Relaxed structures: Cs4TlBi3

One point defect at a time was put into Cs4TlBi3: Tl-on-Bi antisite (site 2 of 3); F interstitial. The perfect cell has 32 atoms. Its lattice was held, and the atoms relaxed.

Cs4TlBi3 (Pmm2), relaxed in r2SCAN (our DFT code):
{"group": "Pmm2", "cell": {"a": 4.852, "b": 6.07, "c": 14.146}, "sites": [["Bi", "1b", 0, 0.5, 0.807], ["Bi", "1c", 0.5, 0, 0.4341], ["Bi", "1d", 0.5, 0.5, 0.9357], ["Cs", "1a", 0, 0, 0.0002], ["Cs", "1b", 0, 0.5, 0.5209], ["Cs", "1c", 0.5, 0, 0.7312], ["Cs", "1d", 0.5, 0.5, 0.228], ["Tl", "1a", 0, 0, 0.3001]]}

Cs4TlBi3 (Pmm2), relaxed in PBEsol (our DFT code):
{"group": "Pmm2", "cell": {"a": 4.792, "b": 5.934, "c": 13.913}, "sites": [["Bi", "1b", 0, 0.5, 0.8057], ["Bi", "1c", 0.5, 0, 0.4351], ["Bi", "1d", 0.5, 0.5, 0.9364], ["Cs", "1a", 0, 0, 0.0014], ["Cs", "1b", 0, 0.5, 0.5206], ["Cs", "1c", 0.5, 0, 0.7311], ["Cs", "1d", 0.5, 0.5, 0.2276], ["Tl", "1a", 0, 0, 0.2993]]}

Cs4TlBi3 (Pmm2), relaxed in r2SCAN+SOC (our DFT code):
{"group": "Pmm2", "cell": {"a": 4.965, "b": 5.992, "c": 14.091}, "sites": [["Bi", "1b", 0, 0.5, 0.8066], ["Bi", "1c", 0.5, 0, 0.4331], ["Bi", "1d", 0.5, 0.5, 0.9355], ["Cs", "1a", 0, 0, 0.0007], ["Cs", "1b", 0, 0.5, 0.5196], ["Cs", "1c", 0.5, 0, 0.733], ["Cs", "1d", 0.5, 0.5, 0.2275], ["Tl", "1a", 0, 0, 0.3011]]}

Cs4TlBi3 (Pmm2), relaxed in LDA (CP2K):
{"group": "Pmm2", "cell": {"a": 4.721, "b": 5.855, "c": 13.666}, "sites": [["Bi", "1b", 0, 0.5, 0.8044], ["Bi", "1c", 0.5, 0, 0.4363], ["Bi", "1d", 0.5, 0.5, 0.9373], ["Cs", "1a", 0, 0, 0.0025], ["Cs", "1b", 0, 0.5, 0.5194], ["Cs", "1c", 0.5, 0, 0.7309], ["Cs", "1d", 0.5, 0.5, 0.2283], ["Tl", "1a", 0, 0, 0.2982]]}

A neutral Tl-on-Bi antisite (site 2 of 3) in Cs4TlBi3 (Pmm2), 32-atom cell, relaxed in r2SCAN (our DFT code):
{"group": "Fmm2", "cell": {"a": 12.141, "b": 19.407, "c": 28.293}, "sites": [["Bi", "4a", 0, 0, 0.9063], ["Bi", "8b", 0.25, 0.25, 0.1575], ["Bi", "8c", 0, 0.2441, 0.9062], ["Bi", "8d", 0.2492, 0, 0.1577], ["Bi", "16e", 0.2488, 0.1249, 0.222], ["Cs", "4a", 0, 0, 0.2576], ["Cs", "4a", 0, 0, 0.7587], ["Cs", "8b", 0.25, 0.25, 0.01], ["Cs", "8c", 0, 0.1245, 0.6234], ["Cs", "8c", 0, 0.1264, 0.125], ["Cs", "8c", 0, 0.2488, 0.7586], ["Cs", "8d", 0.239, 0, 0.0145], ["Cs", "16e", 0.2476, 0.1261, 0.8651], ["Tl", "4a", 0, 0, 0.4203], ["Tl", "8c", 0, 0.1227, 0.9747], ["Tl", "8c", 0, 0.1312, 0.4693]]}

A neutral Tl-on-Bi antisite (site 2 of 3) in Cs4TlBi3 (Pmm2), 32-atom cell, relaxed in PBEsol (our DFT code):
{"group": "Fmm2", "cell": {"a": 11.869, "b": 19.17, "c": 27.826}, "sites": [["Bi", "4a", 0, 0, 0.9057], ["Bi", "8b", 0.25, 0.25, 0.1571], ["Bi", "8c", 0, 0.2433, 0.9057], ["Bi", "8d", 0.2499, 0, 0.1573], ["Bi", "16e", 0.2486, 0.125, 0.2225], ["Cs", "4a", 0, 0, 0.2574], ["Cs", "4a", 0, 0, 0.759], ["Cs", "8b", 0.25, 0.25, 0.0104], ["Cs", "8c", 0, 0.1247, 0.6228], ["Cs", "8c", 0, 0.1262, 0.1243], ["Cs", "8c", 0, 0.2489, 0.7588], ["Cs", "8d", 0.2399, 0, 0.0146], ["Cs", "16e", 0.2482, 0.126, 0.8652], ["Tl", "4a", 0, 0, 0.4203], ["Tl", "8c", 0, 0.1223, 0.9755], ["Tl", "8c", 0, 0.1321, 0.4698]]}

A neutral Tl-on-Bi antisite (site 2 of 3) in Cs4TlBi3 (Pmm2), 32-atom cell, relaxed in r2SCAN+SOC (our DFT code):
{"group": "Fmm2", "cell": {"a": 11.983, "b": 19.859, "c": 28.183}, "sites": [["Bi", "4a", 0, 0, 0.9068], ["Bi", "8b", 0.25, 0.25, 0.1574], ["Bi", "8c", 0, 0.2449, 0.9078], ["Bi", "8d", 0.2496, 0, 0.1578], ["Bi", "16e", 0.2495, 0.125, 0.2221], ["Cs", "4a", 0, 0, 0.2581], ["Cs", "4a", 0, 0, 0.7584], ["Cs", "8b", 0.25, 0.25, 0.0102], ["Cs", "8c", 0, 0.1247, 0.623], ["Cs", "8c", 0, 0.1257, 0.1246], ["Cs", "8c", 0, 0.2494, 0.7585], ["Cs", "8d", 0.2432, 0, 0.0133], ["Cs", "16e", 0.2486, 0.1258, 0.866], ["Tl", "4a", 0, 0, 0.4168], ["Tl", "8c", 0, 0.1222, 0.9749], ["Tl", "8c", 0, 0.1288, 0.469]]}

A neutral Tl-on-Bi antisite (site 2 of 3) in Cs4TlBi3 (Pmm2), 32-atom cell, relaxed in LDA (CP2K):
{"group": "Fmm2", "cell": {"a": 11.709, "b": 18.886, "c": 27.331}, "sites": [["Bi", "4a", 0, 0, 0.9054], ["Bi", "8b", 0.25, 0.25, 0.1565], ["Bi", "8c", 0, 0.2434, 0.9051], ["Bi", "8d", 0.2499, 0, 0.1569], ["Bi", "16e", 0.2487, 0.125, 0.223], ["Cs", "4a", 0, 0, 0.259], ["Cs", "4a", 0, 0, 0.7591], ["Cs", "8b", 0.25, 0.25, 0.0101], ["Cs", "8c", 0, 0.1246, 0.6219], ["Cs", "8c", 0, 0.1259, 0.1239], ["Cs", "8c", 0, 0.2489, 0.7589], ["Cs", "8d", 0.2399, 0, 0.0142], ["Cs", "16e", 0.2492, 0.1257, 0.8656], ["Tl", "4a", 0, 0, 0.4191], ["Tl", "8c", 0, 0.1225, 0.9762], ["Tl", "8c", 0, 0.1318, 0.4705]]}

A neutral F interstitial in Cs4TlBi3 (Pmm2), 32-atom cell, relaxed in r2SCAN (our DFT code):
{"group": "Fmm2", "cell": {"a": 12.141, "b": 19.407, "c": 28.293}, "sites": [["Bi", "4a", 0, 0, 0.3499], ["Bi", "4a", 0, 0, 0.8476], ["Bi", "8c", 0, 0.1241, 0.7833], ["Bi", "8c", 0, 0.1302, 0.2876], ["Bi", "8c", 0, 0.2454, 0.8519], ["Bi", "16e", 0.249, 0.1258, 0.0347], ["Cs", "4a", 0, 0, 0.4916], ["Cs", "4a", 0, 0, 0.9948], ["Cs", "8b", 0.25, 0.25, 0.2528], ["Cs", "8c", 0, 0.119, 0.1411], ["Cs", "8c", 0, 0.1305, 0.6391], ["Cs", "8c", 0, 0.2497, 0.9933], ["Cs", "8d", 0.2216, 0, 0.2419], ["Cs", "16e", 0.2491, 0.1236, 0.3871], ["F", "4a", 0, 0, 0.1913], ["Tl", "8b", 0.25, 0.25, 0.1016], ["Tl", "8d", 0.2246, 0, 0.5994]]}

A neutral F interstitial in Cs4TlBi3 (Pmm2), 32-atom cell, relaxed in PBEsol (our DFT code):
{"group": "Fmm2", "cell": {"a": 11.869, "b": 19.17, "c": 27.826}, "sites": [["Bi", "4a", 0, 0, 0.3501], ["Bi", "4a", 0, 0, 0.848], ["Bi", "8c", 0, 0.1245, 0.7831], ["Bi", "8c", 0, 0.1297, 0.2869], ["Bi", "8c", 0, 0.246, 0.8522], ["Bi", "16e", 0.2483, 0.1259, 0.0345], ["Cs", "4a", 0, 0, 0.4911], ["Cs", "4a", 0, 0, 0.9945], ["Cs", "8b", 0.25, 0.25, 0.2523], ["Cs", "8c", 0, 0.1195, 0.1415], ["Cs", "8c", 0, 0.1308, 0.64], ["Cs", "8c", 0, 0.2499, 0.4929], ["Cs", "8d", 0.2242, 0, 0.2421], ["Cs", "16e", 0.2493, 0.1237, 0.387], ["F", "4a", 0, 0, 0.1913], ["Tl", "8b", 0.25, 0.25, 0.1021], ["Tl", "8d", 0.2223, 0, 0.5995]]}

A neutral F interstitial in Cs4TlBi3 (Pmm2), 32-atom cell, relaxed in r2SCAN+SOC (our DFT code):
{"group": "Fmm2", "cell": {"a": 11.983, "b": 19.859, "c": 28.183}, "sites": [["Bi", "4a", 0, 0, 0.3502], ["Bi", "4a", 0, 0, 0.847], ["Bi", "8c", 0, 0.1238, 0.7833], ["Bi", "8c", 0, 0.131, 0.2887], ["Bi", "8c", 0, 0.2451, 0.8519], ["Bi", "16e", 0.2487, 0.1258, 0.0352], ["Cs", "4a", 0, 0, 0.4916], ["Cs", "4a", 0, 0, 0.9947], ["Cs", "8b", 0.25, 0.25, 0.2525], ["Cs", "8c", 0, 0.1181, 0.1418], ["Cs", "8c", 0, 0.1292, 0.6394], ["Cs", "8c", 0, 0.25, 0.9937], ["Cs", "8d", 0.2193, 0, 0.2418], ["Cs", "16e", 0.2495, 0.1233, 0.3863], ["F", "4a", 0, 0, 0.1904], ["Tl", "8b", 0.25, 0.25, 0.1012], ["Tl", "8d", 0.2261, 0, 0.599]]}

A neutral F interstitial in Cs4TlBi3 (Pmm2), 32-atom cell, relaxed in LDA (CP2K):
{"group": "Fmm2", "cell": {"a": 11.709, "b": 18.886, "c": 27.331}, "sites": [["Bi", "4a", 0, 0, 0.3505], ["Bi", "4a", 0, 0, 0.8488], ["Bi", "8c", 0, 0.1243, 0.7824], ["Bi", "8c", 0, 0.1291, 0.2854], ["Bi", "8c", 0, 0.2468, 0.8522], ["Bi", "16e", 0.2477, 0.1258, 0.034], ["Cs", "4a", 0, 0, 0.4919], ["Cs", "4a", 0, 0, 0.994], ["Cs", "8b", 0.25, 0.25, 0.2516], ["Cs", "8c", 0, 0.1185, 0.1416], ["Cs", "8c", 0, 0.1311, 0.6395], ["Cs", "8c", 0, 0.2497, 0.4932], ["Cs", "8d", 0.2274, 0, 0.2425], ["Cs", "16e", 0.2494, 0.124, 0.3866], ["F", "4a", 0, 0, 0.1954], ["Tl", "8b", 0.25, 0.25, 0.1028], ["Tl", "8d", 0.2236, 0, 0.6003]]}
